Relaxed structures: ZrNb5N6

In ZrNb5N6, every Nb atom was replaced by Ta or W. Each began in the structure of ZrNb5N6, and the atoms and the lattice relaxed within its symmetry.

ZrNb5N6 (C2/m), unstable to distortion according to a learned potential, relaxed in PBEsol (VASP):
{"group": "C2/m", "cell": {"a": 9.865, "b": 4.395, "c": 6.247, "beta": 108.39}, "sites": [["N", "2a", 0, 0, 0], ["N", "2c", 0, 0, 0.5], ["N", "4i", 0.1646, 0.5, 0.8321], ["N", "4i", 0.1693, 0.5, 0.3332], ["Nb", "2b", 0, 0.5, 0], ["Nb", "4i", 0.1656, 0, 0.3279], ["Nb", "4i", 0.173, 0, 0.843], ["Zr", "2d", 0, 0.5, 0.5]]}

ZrW5N6 (C2/m), held on the lattice of ZrNb5N6, relaxed in PBEsol (VASP):
{"group": "C2/m", "cell": {"a": 9.868, "b": 4.394, "c": 6.245, "beta": 108.38}, "sites": [["N", "2a", 0, 0, 0], ["N", "2c", 0, 0, 0.5], ["N", "4i", 0.1572, 0.5, 0.8301], ["N", "4i", 0.1759, 0.5, 0.3445], ["W", "2b", 0, 0.5, 0], ["W", "4i", 0.1678, 0, 0.3063], ["W", "4i", 0.1891, 0, 0.8597], ["Zr", "2d", 0, 0.5, 0.5]]}
